Computed properties of Be2Ir4GaAl (R-3m)

The starting structure is that of BeIr2Ga (Fm-3m), with half of the Ga replaced by Al in one ordered arrangement.

Method
Structure relaxed by r2SCAN in the program VASP. Also run on that structure: LDA (GPAW). Relaxed separately: PBEsol (VASP) and the machine-learned potential PET-OMat-S.

Computing times, on virtual CPUs of a shared Intel Xeon server
Method | k-points | One run
r2SCAN (VASP) | 11×11×11 | not given
PBEsol (VASP) | 11×11×11 | not given
LDA (GPAW) | 11×11×11 | 3.7 min on 4 CPUs
LAK (VASP) | 11×11×11 | not given
PET-OMat-S | n/a | under 1 s on 1 CPU
One run is the wall time to compute the 8-atom cell from scratch, at fixed geometry with those k-points, plus any analysis of its bands, orbitals and charges, which differs between methods.

The density of states is a broadened average over interpolated bands, and can be 20% or more from the value at the Fermi level itself. The k-mesh alone can make changes of about 3% in the density of states, so its trend here is hardly resolved.

Structure
The crystal is trigonal (R-3m). Its primitive cell in POSCAR format:
Be2Ir4GaAl
1.0
-4.1178 0 0
-2.0589 -3.5661 0
2.0589 1.1887 6.7291
Be Al Ga Ir
2 1 1 4
Direct
0.7523 0.7523 0.2569
0.2477 0.2477 0.7431
0.5 0.5 0.5
0 0 0
0.3754 0.3754 0.1262
0.1252 0.1252 0.3757
0.8748 0.8748 0.6243
0.6246 0.6246 0.8738

Properties
Method | Formation energy (eV/atom) | Volume per atom (Å³) | Bulk modulus (GPa) | Density of states at E_F (states/eV per atom)
r2SCAN | −0.701 | 12.35 | n/a | 0.22
PBEsol | −0.629 | 12.25 | n/a | 0.27
PET-OMat-S | −0.626 | 12.59 | 236 | n/a
LDA | n/a | n/a | n/a | 0.28

It has no band gap in r2SCAN, and the states at the Fermi level are mainly Ir d.

Stability
At 0 K, PET-OMat-S finds no imaginary vibration in a supercell of 32 atoms.